Relaxed structures: MgHgSn2As4

In MgHgSn2As4, one Sn atom in 8 (site 1 of 2) was replaced by Pb or Bi. All runs used one cell of 32 atoms, in which the atoms and the lattice relaxed.

MgHgSn2As4 (I-4), relaxed in optPBE-vdW (VASP):
{"group": "I-4", "cell": {"a": 6.234, "c": 12.16}, "sites": [["As", "8g", 0.245, 0.2507, 0.1227], ["Hg", "2d", 0, 0.5, 0.75], ["Mg", "2a", 0, 0, 0], ["Sn", "2b", 0, 0, 0.5], ["Sn", "2c", 0, 0.5, 0.25]]}

MgHgSn2As4 (I-4), relaxed in BLYP+D3 (SIESTA):
{"group": "I-4", "cell": {"a": 6.146, "c": 12.174}, "sites": [["As", "8g", 0.244, 0.2483, 0.1224], ["Hg", "2d", 0, 0.5, 0.75], ["Mg", "2a", 0, 0, 0], ["Sn", "2b", 0, 0, 0.5], ["Sn", "2c", 0, 0.5, 0.25]]}

Pb substituting for Sn (site 1 of 2) in MgHgSn2As4 (I-4), 1 in 8, relaxed in r2SCAN (VASP):
{"group": "I-4", "cell": {"a": 8.68, "c": 24.013}, "sites": [["As", "8g", 0.0019, 0.2476, 0.8104], ["As", "8g", 0.003, 0.7423, 0.5639], ["As", "8g", 0.0034, 0.7498, 0.0617], ["As", "8g", 0.0038, 0.2506, 0.312], ["Hg", "8g", 0.2484, 0.2495, 0.1255], ["Mg", "4e", 0, 0, 0.2516], ["Mg", "4f", 0, 0.5, 0.0004], ["Pb", "2b", 0, 0, 0.5], ["Sn", "2a", 0, 0, 0], ["Sn", "2c", 0, 0.5, 0.25], ["Sn", "2d", 0, 0.5, 0.75], ["Sn", "8g", 0.2474, 0.2488, 0.8742]]}

Pb substituting for Sn (site 1 of 2) in MgHgSn2As4 (I-4), 1 in 8, relaxed in PBEsol (VASP):
{"group": "I-4", "cell": {"a": 8.662, "c": 23.948}, "sites": [["As", "8g", 0.0001, 0.2476, 0.8108], ["As", "8g", 0.0016, 0.7424, 0.5642], ["As", "8g", 0.0018, 0.7498, 0.0621], ["As", "8g", 0.0023, 0.2506, 0.3123], ["Hg", "8g", 0.2486, 0.2496, 0.1254], ["Mg", "4e", 0, 0, 0.2516], ["Mg", "4f", 0, 0.5, 0.0005], ["Pb", "2b", 0, 0, 0.5], ["Sn", "2a", 0, 0, 0], ["Sn", "2c", 0, 0.5, 0.25], ["Sn", "2d", 0, 0.5, 0.75], ["Sn", "8g", 0.2473, 0.2487, 0.8741]]}

Pb substituting for Sn (site 1 of 2) in MgHgSn2As4 (I-4), 1 in 8, relaxed in optPBE-vdW (VASP):
{"group": "I-4", "cell": {"a": 8.828, "c": 24.423}, "sites": [["As", "8g", 0.0013, 0.2462, 0.8102], ["As", "8g", 0.0031, 0.7407, 0.5638], ["As", "8g", 0.0034, 0.7483, 0.0615], ["As", "8g", 0.0036, 0.2492, 0.3118], ["Hg", "8g", 0.2484, 0.2498, 0.1253], ["Mg", "4e", 0, 0, 0.2516], ["Mg", "4f", 0, 0.5, 0.0003], ["Pb", "2b", 0, 0, 0.5], ["Sn", "2a", 0, 0, 0], ["Sn", "2c", 0, 0.5, 0.25], ["Sn", "2d", 0, 0.5, 0.75], ["Sn", "8g", 0.2471, 0.2487, 0.8741]]}

Pb substituting for Sn (site 1 of 2) in MgHgSn2As4 (I-4), 1 in 8, relaxed in BLYP+D3 (SIESTA):
{"group": "I-4", "cell": {"a": 8.702, "c": 24.454}, "sites": [["As", "8g", 0.0003, 0.7557, 0.8101], ["As", "8g", 0.0024, 0.7466, 0.0613], ["As", "8g", 0.0033, 0.7391, 0.5635], ["As", "8g", 0.0033, 0.2476, 0.3117], ["Hg", "8g", 0.2492, 0.2505, 0.125], ["Mg", "4e", 0, 0, 0.2518], ["Mg", "4f", 0, 0.5, 0.0004], ["Pb", "2b", 0, 0, 0.5], ["Sn", "2a", 0, 0, 0], ["Sn", "2c", 0, 0.5, 0.25], ["Sn", "2d", 0, 0.5, 0.75], ["Sn", "8g", 0.2465, 0.2479, 0.874]]}

Bi substituting for Sn (site 1 of 2) in MgHgSn2As4 (I-4), 1 in 8, relaxed in r2SCAN (VASP):
{"group": "I-4", "cell": {"a": 8.682, "c": 24.138}, "sites": [["As", "8g", 0.0005, 0.246, 0.8093], ["As", "8g", 0.0031, 0.7352, 0.5653], ["As", "8g", 0.0036, 0.7508, 0.0619], ["As", "8g", 0.0054, 0.2514, 0.3124], ["Bi", "2b", 0, 0, 0.5], ["Hg", "8g", 0.2471, 0.2495, 0.1262], ["Mg", "4e", 0, 0, 0.253], ["Mg", "4f", 0, 0.5, 0.0016], ["Sn", "2a", 0, 0, 0], ["Sn", "2c", 0, 0.5, 0.25], ["Sn", "2d", 0, 0.5, 0.75], ["Sn", "8g", 0.2441, 0.2476, 0.8736]]}

Bi substituting for Sn (site 1 of 2) in MgHgSn2As4 (I-4), 1 in 8, relaxed in PBEsol (VASP):
{"group": "I-4", "cell": {"a": 8.659, "c": 24.075}, "sites": [["As", "8g", 0.0014, 0.7539, 0.8097], ["As", "8g", 0.0015, 0.7354, 0.5654], ["As", "8g", 0.0021, 0.751, 0.0624], ["As", "8g", 0.0038, 0.2513, 0.3127], ["Bi", "2b", 0, 0, 0.5], ["Hg", "8g", 0.2474, 0.2499, 0.1261], ["Mg", "4e", 0, 0, 0.2529], ["Mg", "4f", 0, 0.5, 0.0019], ["Sn", "2a", 0, 0, 0], ["Sn", "2c", 0, 0.5, 0.25], ["Sn", "2d", 0, 0.5, 0.75], ["Sn", "8g", 0.244, 0.2478, 0.8736]]}

Bi substituting for Sn (site 1 of 2) in MgHgSn2As4 (I-4), 1 in 8, relaxed in optPBE-vdW (VASP):
{"group": "I-4", "cell": {"a": 8.827, "c": 24.542}, "sites": [["As", "8g", 0.0002, 0.245, 0.8092], ["As", "8g", 0.0032, 0.7347, 0.5648], ["As", "8g", 0.0036, 0.7492, 0.0616], ["As", "8g", 0.0049, 0.2497, 0.3121], ["Bi", "2b", 0, 0, 0.5], ["Hg", "8g", 0.247, 0.2499, 0.1259], ["Mg", "4e", 0, 0, 0.2526], ["Mg", "4f", 0, 0.5, 0.0014], ["Sn", "2a", 0, 0, 0], ["Sn", "2c", 0, 0.5, 0.25], ["Sn", "2d", 0, 0.5, 0.75], ["Sn", "8g", 0.2444, 0.2477, 0.8736]]}

Bi substituting for Sn (site 1 of 2) in MgHgSn2As4 (I-4), 1 in 8, relaxed in BLYP+D3 (SIESTA):
{"group": "I-4", "cell": {"a": 8.704, "c": 24.551}, "sites": [["As", "8g", 0.0017, 0.7571, 0.809], ["As", "8g", 0.0021, 0.748, 0.0616], ["As", "8g", 0.0038, 0.7323, 0.5645], ["As", "8g", 0.0049, 0.2483, 0.3122], ["Bi", "2b", 0, 0, 0.5], ["Hg", "8g", 0.249, 0.2506, 0.1257], ["Mg", "4e", 0, 0, 0.253], ["Mg", "4f", 0, 0.5, 0.002], ["Sn", "2a", 0, 0, 0], ["Sn", "2c", 0, 0.5, 0.25], ["Sn", "2d", 0, 0.5, 0.75], ["Sn", "8g", 0.2431, 0.2468, 0.8735]]}
